Relaxed structures: Cr2GaN

Films of Cr2GaN with (11-20) faces were cut to different thicknesses. Each has the bulk's composition, and bare surfaces. Indices refer to the conventional cell of the ordered crystal (R3m). The in-plane lattice was held at the bulk's, and all atoms relaxed.

Cr2GaN (R3m), spin-polarized, relaxed in PBEsol:
{"group": "R3m", "cell": {"a": 2.826, "c": 18.605}, "sites": [["Cr", "3a", 0, 0, 0.0012], ["Cr", "3a", 0, 0, 0.2246], ["Ga", "3a", 0, 0, 0.4456], ["N", "3a", 0, 0, 0.6133]]}

The (11-20) surface of Cr2GaN (R3m), 4.2 Å film, spin-polarized, relaxed in PBEsol:
12
Lattice="6.4127 0 0 -1.2455 4.7339 0 0 0 15.8262" pbc="T T F"
N -0.09 4.137 6.394
Ga 4.241 0.371 6.554
Cr 1.828 1.072 6.672
Cr 5.683 2.472 6.708
N 0.562 1.811 7.913
Ga 3.461 2.78 7.913
Cr 1.106 3.71 7.913
Cr 5.175 4.689 7.913
Cr 5.683 2.472 9.118
Cr 1.828 1.072 9.154
Ga 4.241 0.371 9.272
N -0.09 4.137 9.432

The (11-20) surface of Cr2GaN (R3m), 5.7 Å film, spin-polarized, relaxed in PBEsol:
16
Lattice="6.4127 0 0 -1.2455 4.7339 0 0 0 17.2393" pbc="T T F"
N -0.089 4.156 6.423
Ga 4.237 0.308 6.619
Cr 1.861 1.107 6.607
Cr 5.666 2.456 6.632
N 0.567 1.819 7.845
Ga 3.501 2.736 7.869
Cr 1.081 3.675 7.896
Cr -1.233 4.717 7.882
Cr 1.704 1.308 9.343
Ga 4.124 0.369 9.37
Cr -0.611 2.35 9.357
N -0.056 4.186 9.395
Cr 6.289 0.089 10.608
Ga 3.614 2.675 10.621
Cr 1.238 3.474 10.632
N 0.534 1.79 10.816

The (11-20) surface of Cr2GaN (R3m), 8.5 Å film, spin-polarized, relaxed in PBEsol (doubtful):
24
Lattice="6.4127 0 0 -1.2455 4.7339 0 0 0 20.0655" pbc="T T F"
N -0.083 4.144 6.405
Ga 4.22 0.358 6.592
Cr 1.819 1.097 6.643
Cr 5.709 2.454 6.65
Ga 3.499 2.713 7.796
N 0.564 1.812 7.853
Cr 1.125 3.706 7.906
Cr 5.15 4.668 7.886
Cr 1.762 1.312 9.34
Cr 5.755 2.351 9.321
N -0.077 4.193 9.339
Ga 4.185 0.286 9.364
N 0.546 1.826 10.727
Ga 3.562 2.653 10.702
Cr 1.14 3.679 10.726
Cr 5.132 4.718 10.744
Cr 1.748 1.339 12.159
Cr 5.773 2.301 12.179
N -0.059 4.179 12.213
Ga 4.122 0.346 12.27
Cr 6.332 0.087 13.415
Cr 1.196 3.464 13.423
Ga 3.597 2.725 13.474
N 0.54 1.777 13.66
